Computed properties of TaNb2W2Ru (Cmmm)

This crystal was modelled from TaNb2W2Mo (Cmmm; itself made from NbW by substitution) by replacing Mo by Ru.

The geometry is from r2SCAN (500 eV cutoff) under symmetry constraints. Values from the hybrid HSE06 follow a separate relaxation.

Computing times, on virtual CPUs of a shared AMD EPYC server
Method | k-points | One run
r2SCAN | 15×15×3 | 64 s on 1 CPU
r2SCAN+SOC | 15×15×3 | 71 s on 2 CPUs
HSE06 | 12×12×3 | 78 s on 6 CPUs
One run is the wall time to compute the 6-atom cell from scratch, at fixed geometry with those k-points, plus any analysis of its bands, orbitals and charges, which differs between methods.

The plasma energy is the unscreened one, from the bands' slopes on the Fermi surface, which was sampled on a fine grid of its own, and not on the k-mesh. It is not the plasmon's energy, which is shifted by transitions between bands. Among metals that have been measured, Drude fits to optical data mostly come within 10% of such values for simple and noble metals. They are up to about 40% lower for transition metals and their compounds, and lower still for strongly correlated ones. The mean over directions is a root mean square. Spin-orbit coupling can matter with Ta and W: in tests on metals with 5d elements, it lowered the plasma energy by 5% typically and 17% at most. The product ρλ of resistivity and mean free path follows from the Fermi surface alone, which was sampled on a fine grid of its own, and not on the k-mesh. It assumes one mean free path λ for all electrons, and gives neither ρ nor λ by itself. The smaller it is, the less resistivity a thin film's or wire's surfaces add. As a guide to real films it is rough: among metals that have been measured, fits to resistivity against thickness match it for some, and are larger for most, at times tenfold. The mean over directions is a harmonic one. Spin-orbit coupling can matter with Ta and W: in tests on W and Pt, it raised ρλ by 10 to 25%. HSE06 tends to make a metal's bands too wide and its moments too large, so a GGA is often nearer to measurement.

Property | Method and value
Formation energy (eV/atom) | r2SCAN gives −0.076, HSE06 gives −0.092
Volume per atom (Å³) | r2SCAN gives 16.43, HSE06 gives 16.29
Drude plasma energy (mean over directions), in eV | r2SCAN gives 5.53
Resistivity times mean free path, ρλ (mean over directions), in 10⁻¹⁶ Ω m² | r2SCAN gives 9.27

It has no band gap in r2SCAN. It has none in HSE06 either.

At 0 K, PBEsol in a DFT program finds no imaginary vibration at the zone centre, though the machine-learned potential PET-OMAD-S finds it unstable, with imaginary vibration in a supercell of 24 atoms (down to 71i cm⁻¹).

The crystal is orthorhombic (Cmmm). Its primitive cell in fractional coordinates:
a, b, c = 2.798, 2.798, 13.403 Å; α, β, γ = 90°, 90°, 110.05°
Nb 0 0 0.1606
Nb 0 0 0.8394
Ru 0.5 0.5 0
Ta 0 0 0.5
W 0.5 0.5 0.3298
W 0.5 0.5 0.6702